La2Cu2AlGa5 (Amm2)

This crystal was modelled from LaCuGa3 (I4mm) by replacing 16.7% of the Ga by Al in an ordered pattern.

How was it computed?
We optimised the atoms and lattice with plane-wave r2SCAN, keeping the symmetry. For comparison we relaxed it with PBEsol and the machine-learned potential MACE-MPA-0.

Computing times, on virtual CPUs of a shared AMD EPYC server
Method | k-points | One run
r2SCAN | 6×6×6 | 2.2 min on 1 CPU
PBEsol | 6×6×6 | 77 s on 1 CPU
r2SCAN+D3(BJ)-ATM+SOC | 6×6×6 | 3.5 min on 8 CPUs
MACE-MPA-0 | n/a | under 1 s on 1 CPU
One run is the wall time to compute the 10-atom cell from scratch, at fixed geometry with those k-points, plus any analysis of its bands, orbitals and charges, which differs between methods.

The density of states is a broadened average over interpolated bands, and can be 20% or more from the value at the Fermi level itself.

Where are the atoms?
{"space_group": "Amm2 (No. 38)", "abc_angstrom": [6.074, 6.07, 10.391], "angles": [90, 90, 90], "sites": [["Cu", "2b", 0.5, 0, 0.8713], ["Cu", "2a", 0, 0, 0.3764], ["Al", "2a", 0, 0, 0.6094], ["Ga", "2b", 0.5, 0, 0.1032], ["Ga", "8f", 0.2515, 0.2461, 0.2581], ["La", "2a", 0, 0, 0.0063], ["La", "2b", 0.5, 0, 0.5071]]}

What does the calculation predict?
Property | r2SCAN | PBEsol | MACE-MPA-0
Formation energy (eV/atom) | −0.580 | −0.552 | −0.544
Volume per atom (Å³) | 19.15 | 18.68 | 19.65
Bulk modulus (GPa) | 85 | 88 | 72
Density of states within 0.4 eV of E_F (states/eV per atom) | 0.32 | 0.33 | n/a
Shear modulus (GPa) | 52 | 51 | 42
Debye temperature from elasticity (K) | 341 | 339 | 310

It has no band gap in r2SCAN, and the states at the Fermi level are mainly Ga p and La d.

What is known of its stability?
At 0 K, PBEsol finds no imaginary vibration at the zone centre. Its r2SCAN energy of mixing from LaCuGa3 and LaCuAl3 in the I4mm structure is +14 meV/atom.